Relaxed structures: Ce2CoIr3B4C2

In Ce2CoIr3B4C2, every Ce atom was replaced by La or Nd. Each began in the structure of Ce2CoIr3B4C2, and the atoms and the lattice relaxed within its symmetry.

La2CoIr3B4C2 (C222), relaxed in PBEsol (VASP):
{"group": "C222", "cell": {"a": 5.374, "b": 10.404, "c": 5.374}, "sites": [["B", "8l", 0.2469, 0.3957, 0.2447], ["C", "4k", 0.25, 0.25, 0.244], ["Co", "2b", 0, 0.5, 0], ["Ir", "2a", 0, 0, 0], ["Ir", "2c", 0, 0.5, 0.5], ["Ir", "2d", 0, 0, 0.5], ["La", "4k", 0.25, 0.25, 0.748]]}
